PtCuO4 (I41md)

This crystal was modelled from IrCuO4 (I41md) by replacing Ir by Pt.

How was it computed?
Our DFT code relaxed the cell in r2SCAN, with our DFT code's soft PAW datasets, plane waves to 500 eV, Gaussian smearing of 0.1 eV. That geometry also served for the hybrid HSE06 (our DFT code). A copy was also relaxed with PBEsol (our DFT code).

Computing times, on virtual CPUs of a shared AMD EPYC server
Method | k-points | One run
r2SCAN (our DFT code) | 8×8×8 | 5.1 min on 1 CPU
r2SCAN (VASP) | 8×8×8 | not given
PBEsol (our DFT code) | 8×8×8 | 2.6 min on 1 CPU
OFR2 (VASP) | 8×8×8 | not given
r2SCAN+rVV10 (our DFT code) | 8×8×8 | 3.1 min on 1 CPU
HSEsol (our DFT code) | 4×4×4 | 2.7 min on 2 CPUs
HSE06 (our DFT code) | 8×8×8 | 3.7 min on 16 CPUs
PBEsol+DMFT (w2dynamics) | 8×8×8 | not given
One run is the wall time to compute the 12-atom cell from scratch, at fixed geometry with those k-points, plus any analysis of its bands, orbitals and charges, which differs between methods. DMFT's k-points and times are for primitive cells, which can have fewer atoms, and one run covers its bands and all the iterations of its loop.

r2SCAN tends to overstate a metal's moments. HSE06 tends to make a metal's bands too wide and its moments too large, so a GGA is often nearer to measurement. The density of states is a broadened average over interpolated bands, and can be 20% or more from the value at the Fermi level itself. The spins were started parallel, and another order may lie lower.

Where are the atoms?
data_PtCuO4
_symmetry_space_group_name_H-M 'I41md'
_symmetry_Int_Tables_number 109
_cell_length_a 6.292
_cell_length_b 6.292
_cell_length_c 6.212
_cell_angle_alpha 90
_cell_angle_beta 90
_cell_angle_gamma 90
loop_
_atom_site_label
_atom_site_fract_x
_atom_site_fract_y
_atom_site_fract_z
O1 0.307 0 0.2365
O2 0.3032 0 0.7379
Cu1 0 0 0.7467
Pt1 0 0 0.2329

What does the calculation predict?
Property | Method and value
Formation energy (eV/atom) | r2SCAN gives −0.495
Spin moment per atom (μB) | r2SCAN gives 0.30, HSE06 gives 0.50, PBEsol gives 0.09
Volume per atom (Å³) | r2SCAN gives 10.25
Density of states within 0.4 eV of E_F (states/eV per atom) | r2SCAN gives 0.52, HSE06 gives 0.10, PBEsol gives 0.74

It has no band gap in r2SCAN, and the states at the Fermi level are mainly O p and Cu d. It has none in HSE06 either. In VASP, r2SCAN converged to another spin state. Dynamical mean-field theory (PBEsol+DMFT in w2dynamics; U = 9.4 eV and J = 0.98 eV on Cu d; a static U of 8 eV on O p) describes the paramagnet at 600 K. Such results depend on U and J, and some true Mott insulators stay metals. The paramagnet is a Fermi liquid. It has a mass enhancement of 1.0 and no large unscreened d moment.

What is known of its stability?
At 0 K, the machine-learned potential MACE-MPA-0 finds it unstable, with imaginary vibration at the zone centre (down to 37i cm⁻¹).